Al2B4N5As (Cm)

Al2B4N5As was modelled from Al2B4N5P (Cm; itself made from BN by substitution) by replacing P by As.

Method
rVV10: plane-wave DFT, gave the structure

Computing times, on virtual CPUs of a shared Intel Xeon (Granite Rapids) server
Method | k-points | One run
rVV10 | 11×11×11 | 2.6 min on 6 CPUs
One run is the wall time to compute the 12-atom cell from scratch, at fixed geometry with those k-points, plus any analysis of its bands, orbitals and charges, which differs between methods.

A machine-learned potential finds that this structure, once disturbed, distorts and gains at least 59 meV per atom. The geometry comes from the rVV10 functional, which tends to make lattice constants too large, by up to about 3%.

Structure
{"space_group": "Cm (No. 8)", "abc_angstrom": [14.612, 2.617, 8.749], "angles": [90, 111.86, 90], "sites": [["B", "2a", 0.7945, 0, 0.3001], ["B", "2a", 0.1357, 0, 0.1991], ["B", "2a", 0.2003, 0, 0.7358], ["B", "2a", 0.5508, 0, 0.7432], ["N", "2a", 0.2964, 0, 0.7313], ["N", "2a", 0.6848, 0, 0.2308], ["N", "2a", 0.6492, 0, 0.7372], ["N", "2a", 0.0014, 0, 0.7431], ["N", "2a", 0.3441, 0, 0.3288], ["Al", "2a", 0.8805, 0, 0.7668], ["Al", "2a", 0.4796, 0, 0.3747], ["As", "2a", 0.9827, 0, 0.1091]]}

Properties
Method | Formation energy (eV/atom) | Volume per atom (Å³)
rVV10 | −0.776 | 12.94

It has no band gap in rVV10.